MoWS6 (P4cc)

MoWS6 was modelled from WO3 (P-1) by replacing O by S, then replacing 50% of the W by Mo in an ordered pattern.

We optimised the atoms and lattice with plane-wave r2SCAN+D3(BJ) in VASP, keeping the symmetry. We then ran the hybrid HSE06@PBE (GPAW) on the result. For comparison we relaxed it with rev-vdW-DF2 (VASP).

Computing times, on virtual CPUs of a shared Intel Xeon server
Method | k-points | One run
r2SCAN+D3(BJ) (VASP) | 4×4×2 | not given
r2SCAN+D3(BJ) (GPAW) | 4×4×2 | 11 min on 8 CPUs
rev-vdW-DF2 (VASP) | 4×4×2 | not given
TPSS (VASP) | 4×4×2 | not given
HSE06@PBE (GPAW) | 2×2×1 | 88 s on 4 CPUs
One run is the wall time to compute the 16-atom cell from scratch, at fixed geometry with those k-points, plus any analysis of its bands, orbitals and charges, which differs between methods.

A machine-learned potential finds that this structure, once disturbed, distorts and gains at least 53 meV per atom. Spin-orbit coupling is left out of the properties listed below, though the crystal holds W. The formation energy's elemental references include the S8 molecule.

data_MoWS6
_symmetry_space_group_name_H-M 'P4cc'
_symmetry_Int_Tables_number 103
_cell_length_a 5.784
_cell_length_b 5.784
_cell_length_c 11.345
_cell_angle_alpha 90
_cell_angle_beta 90
_cell_angle_gamma 90
loop_
_atom_site_label
_atom_site_fract_x
_atom_site_fract_y
_atom_site_fract_z
S1 0 0 0.4921
S2 0.5 0.5 0.0088
S3 0.1355 0.3631 0.25
Mo1 0.5 0.5 0.1932
W1 0 0 0.3061

Property | r2SCAN+D3(BJ) | HSE06@PBE | rev-vdW-DF2
Band gap (eV) | 1.12 | 1.48 | 0.84
Formation energy (eV/atom) | −0.489 | n/a | −0.438
Volume per atom (Å³) | 23.72 | n/a | 23.96
Harmonic-mean electron mass (m_e) | 0.395 | n/a | 0.377

In r2SCAN+D3(BJ) the gap is nearly direct; the valence edge is mainly W d, Mo d and S p; the conduction edge is mainly Mo d and W d. The tight-binding model GFN1-xTB has no result, as it relaxes the crystal to another structure. The machine-learned potential PET-OMAD-S+D3(BJ) has no result, as it relaxes the crystal to another structure.